Computed properties of TaAg8 (I4/mmm)

TaAg8 was modelled from TiCu8 (I4/mmm) by replacing Cu by Ag, then replacing Ti by Ta.

Method
Structure relaxed by PBEsol in our DFT code. Relaxed separately: the machine-learned potential SevenNet-0.

Computing times, on virtual CPUs of a shared AMD EPYC server
Method | k-points | One run
PBEsol (our DFT code) | 8×8×8 | 44 s on 1 CPU
SevenNet-0 | n/a | under 1 s on 1 CPU
One run is the wall time to compute the 9-atom cell from scratch, at fixed geometry with those k-points, plus any analysis of its bands, orbitals and charges, which differs between methods.

The density of states is a broadened average over interpolated bands, and can be 20% or more from the value at the Fermi level itself.

Structure
data_TaAg8
_symmetry_space_group_name_H-M 'I4/mmm'
_symmetry_Int_Tables_number 139
_cell_length_a 8.824
_cell_length_b 8.824
_cell_length_c 3.879
_cell_angle_alpha 90
_cell_angle_beta 90
_cell_angle_gamma 90
loop_
_atom_site_label
_atom_site_fract_x
_atom_site_fract_y
_atom_site_fract_z
Ta1 0 0 0
Ag1 0.3356 0.3356 0
Ag2 0 0.3318 0

Properties
Property | Method and value
Formation energy (eV/atom) | PBEsol gives 0.224, SevenNet-0 gives 0.174
Volume per atom (Å³) | PBEsol gives 16.78, SevenNet-0 gives 17.79
Bulk modulus (GPa) | PBEsol gives 130, SevenNet-0 gives 99
Density of states at E_F (states/eV per atom) | PBEsol gives 0.61
Shear modulus (GPa) | PBEsol gives 33, SevenNet-0 gives 19
Debye temperature from elasticity (K) | PBEsol gives 222, SevenNet-0 gives 170
Highest phonon at Γ (cm⁻¹) | PBEsol gives 161, SevenNet-0 gives 146

It has no band gap in PBEsol. r2SCAN in our DFT code has no result, as it relaxes the crystal to another structure. r2SCAN-L in the program VASP has no result, as it relaxes the crystal to another structure.

Stability
At 0 K, PBEsol finds no imaginary vibration at the zone centre. In PBEsol it is unstable against its elements.